Rb4ICl3 (Pm-3m)

This crystal was built from RbCl (Fm-3m) by replacing 25% of the Cl by I in an ordered pattern.

How was it computed?
We optimised the atoms and lattice with plane-wave PBEsol in VASP, keeping the symmetry. We then ran the hybrid PBEsol0 (VASP) on the result. For comparison we relaxed it with the machine-learned potential PET-OMAD-S.

Computing times, on virtual CPUs of a shared server
Method | k-points | One run
PBEsol (VASP) | 4×4×4 | 36 s on 1 CPU
SCAN (VASP) | 4×4×4 | 2.4 min on 1 CPU
PBEsol0 (VASP) | 2×2×2 | 2.2 min on 1 CPU
PET-OMAD-S | n/a | under 1 s on 1 CPU
One run is the wall time to compute the 8-atom cell from scratch, at fixed geometry with those k-points, plus any analysis of its bands, orbitals and charges, which differs between methods.

Spin-orbit coupling is left out of the properties listed below, though the crystal holds I. The formation energy's elemental references include the I2 molecule. The thermal expansion is from quasi-harmonic theory to first order, for the perfect crystal. Against 85 measured crystals, PBEsol's mean coefficient was typically 8% off in insulators and 12% in metals, mostly too low, and one time in ten a quarter off or more. The phonons were computed in supercells, with k-meshes of their own. The learned potential's expansion is only a rough guide: typically 10% off PBEsol's, and at times a third or more.

Where are the atoms?
Cubic, Pm-3m (No. 221), with a = 6.794 Å
I 1b (1/2, 1/2, 1/2)
Cl 3d (0, 0, 1/2)
Rb 1a (0, 0, 0), 3c (0, 1/2, 1/2)

What is known of its stability?
At 0 K, PBEsol finds no imaginary vibration at the zone centre. Its PBEsol energy of mixing from RbCl and RbI in the Fm-3m structure is +41 meV/atom.

What does the calculation predict?
Property | PBEsol | PBEsol0 | PET-OMAD-S
Band gap (eV) | 4.32 | 6.15 | n/a
Formation energy (eV/atom) | −1.853 | n/a | n/a
Volume per atom (Å³) | 39.21 | n/a | 39.21
Mean linear thermal expansion coefficient at 300 K (10⁻⁶/K) | 46.2 | n/a | 44.9

In PBEsol the gap is direct in this ordered cell; the valence edge is mainly I p. Local-orbital PBE+D3 in the program CP2K disagrees on the volume per atom, giving 42.52 Å³. PBE in the program Quantum ESPRESSO disagrees on the volume per atom, giving 42.03 Å³.